Relaxed structures: ScPt2Zn

In ScPt2Zn, every Zn atom was replaced by Ag or In. Each began in the structure of ScPt2Zn, and the atoms and the lattice relaxed within its symmetry.

ScPt2Zn (P4/mmm), relaxed in PBEsol+SOC (VASP):
{"group": "P4/mmm", "cell": {"a": 3.305, "c": 5.71}, "sites": [["Pt", "2h", 0.5, 0.5, 0.2612], ["Sc", "1a", 0, 0, 0], ["Zn", "1b", 0, 0, 0.5]]}

ScPt2Zn (P4/mmm), relaxed in MS-PBEl (VASP):
{"group": "P4/mmm", "cell": {"a": 3.321, "c": 5.745}, "sites": [["Pt", "2h", 0.5, 0.5, 0.2631], ["Sc", "1a", 0, 0, 0], ["Zn", "1b", 0, 0, 0.5]]}

ScPt2Zn (P4/mmm), relaxed in r2SCAN+SOC (our DFT code):
{"group": "P4/mmm", "cell": {"a": 3.323, "c": 5.743}, "sites": [["Pt", "2h", 0.5, 0.5, 0.2618], ["Sc", "1a", 0, 0, 0], ["Zn", "1b", 0, 0, 0.5]]}

ScPt2Zn (P4/mmm), relaxed in HSE06 (our DFT code):
{"group": "P4/mmm", "cell": {"a": 3.326, "c": 5.769}, "sites": [["Pt", "2h", 0.5, 0.5, 0.2605], ["Sc", "1a", 0, 0, 0], ["Zn", "1b", 0, 0, 0.5]]}

ScPt2Zn (P4/mmm), relaxed in optB88-vdW (CP2K):
{"group": "P4/mmm", "cell": {"a": 3.361, "c": 5.775}, "sites": [["Pt", "2h", 0.5, 0.5, 0.2586], ["Sc", "1a", 0, 0, 0], ["Zn", "1b", 0, 0, 0.5]]}

ScPt2Ag (P4/mmm), relaxed in PBEsol (our DFT code):
{"group": "P4/mmm", "cell": {"a": 3.374, "c": 5.759}, "sites": [["Ag", "1b", 0, 0, 0.5], ["Pt", "2h", 0.5, 0.5, 0.2463], ["Sc", "1a", 0, 0, 0]]}

ScPt2Ag (P4/mmm), relaxed in PBEsol+SOC (VASP):
{"group": "P4/mmm", "cell": {"a": 3.376, "c": 5.748}, "sites": [["Ag", "1b", 0, 0, 0.5], ["Pt", "2h", 0.5, 0.5, 0.247], ["Sc", "1a", 0, 0, 0]]}

ScPt2Ag (P4/mmm), relaxed in MS-PBEl (VASP):
{"group": "P4/mmm", "cell": {"a": 3.404, "c": 5.773}, "sites": [["Ag", "1b", 0, 0, 0.5], ["Pt", "2h", 0.5, 0.5, 0.2484], ["Sc", "1a", 0, 0, 0]]}

ScPt2Ag (P4/mmm), relaxed in r2SCAN+SOC (our DFT code):
{"group": "P4/mmm", "cell": {"a": 3.403, "c": 5.792}, "sites": [["Ag", "1b", 0, 0, 0.5], ["Pt", "2h", 0.5, 0.5, 0.2462], ["Sc", "1a", 0, 0, 0]]}

ScPt2Ag (P4/mmm), relaxed in HSE06 (our DFT code):
{"group": "P4/mmm", "cell": {"a": 3.394, "c": 5.847}, "sites": [["Ag", "1b", 0, 0, 0.5], ["Pt", "2h", 0.5, 0.5, 0.2449], ["Sc", "1a", 0, 0, 0]]}

ScPt2Ag (P4/mmm), relaxed in optB88-vdW (CP2K):
{"group": "P4/mmm", "cell": {"a": 3.423, "c": 5.874}, "sites": [["Ag", "1b", 0, 0, 0.5], ["Pt", "2h", 0.5, 0.5, 0.243], ["Sc", "1a", 0, 0, 0]]}

ScPt2In (P4/mmm), relaxed in PBEsol+SOC (VASP):
{"group": "P4/mmm", "cell": {"a": 3.436, "c": 5.864}, "sites": [["In", "1b", 0, 0, 0.5], ["Pt", "2h", 0.5, 0.5, 0.248], ["Sc", "1a", 0, 0, 0]]}

ScPt2In (P4/mmm), relaxed in MS-PBEl (VASP):
{"group": "P4/mmm", "cell": {"a": 3.457, "c": 5.892}, "sites": [["In", "1b", 0, 0, 0.5], ["Pt", "2h", 0.5, 0.5, 0.25], ["Sc", "1a", 0, 0, 0]]}

ScPt2In (P4/mmm), relaxed in HSE06 (our DFT code):
{"group": "P4/mmm", "cell": {"a": 3.449, "c": 5.923}, "sites": [["In", "1b", 0, 0, 0.5], ["Pt", "2h", 0.5, 0.5, 0.2478], ["Sc", "1a", 0, 0, 0]]}

ScPt2In (P4/mmm), relaxed in optB88-vdW (CP2K):
{"group": "P4/mmm", "cell": {"a": 3.481, "c": 5.985}, "sites": [["In", "1b", 0, 0, 0.5], ["Pt", "2h", 0.5, 0.5, 0.2435], ["Sc", "1a", 0, 0, 0]]}

ScPt2Ag (P4/mmm), held on the lattice of ScPt2Zn, relaxed in r2SCAN (our DFT code):
{"group": "P4/mmm", "cell": {"a": 3.327, "c": 5.745}, "sites": [["Ag", "1b", 0, 0, 0.5], ["Pt", "2h", 0.5, 0.5, 0.2459], ["Sc", "1a", 0, 0, 0]]}

ScPt2Ag (P4/mmm), held on the lattice of ScPt2Zn, relaxed in PBEsol (our DFT code):
{"group": "P4/mmm", "cell": {"a": 3.305, "c": 5.708}, "sites": [["Ag", "1b", 0, 0, 0.5], ["Pt", "2h", 0.5, 0.5, 0.2463], ["Sc", "1a", 0, 0, 0]]}

ScPt2Ag (P4/mmm), held on the lattice of ScPt2Zn, relaxed in PBEsol+SOC (VASP):
{"group": "P4/mmm", "cell": {"a": 3.305, "c": 5.71}, "sites": [["Ag", "1b", 0, 0, 0.5], ["Pt", "2h", 0.5, 0.5, 0.2469], ["Sc", "1a", 0, 0, 0]]}

ScPt2Ag (P4/mmm), held on the lattice of ScPt2Zn, relaxed in MS-PBEl (VASP):
{"group": "P4/mmm", "cell": {"a": 3.321, "c": 5.746}, "sites": [["Ag", "1b", 0, 0, 0.5], ["Pt", "2h", 0.5, 0.5, 0.2482], ["Sc", "1a", 0, 0, 0]]}

ScPt2Ag (P4/mmm), held on the lattice of ScPt2Zn, relaxed in r2SCAN+SOC (our DFT code):
{"group": "P4/mmm", "cell": {"a": 3.323, "c": 5.743}, "sites": [["Ag", "1b", 0, 0, 0.5], ["Pt", "2h", 0.5, 0.5, 0.2463], ["Sc", "1a", 0, 0, 0]]}

ScPt2Ag (P4/mmm), held on the lattice of ScPt2Zn, relaxed in HSE06 (our DFT code):
{"group": "P4/mmm", "cell": {"a": 3.326, "c": 5.769}, "sites": [["Ag", "1b", 0, 0, 0.5], ["Pt", "2h", 0.5, 0.5, 0.2459], ["Sc", "1a", 0, 0, 0]]}

ScPt2Ag (P4/mmm), held on the lattice of ScPt2Zn, relaxed in optB88-vdW (CP2K):
{"group": "P4/mmm", "cell": {"a": 3.361, "c": 5.775}, "sites": [["Ag", "1b", 0, 0, 0.5], ["Pt", "2h", 0.5, 0.5, 0.2444], ["Sc", "1a", 0, 0, 0]]}
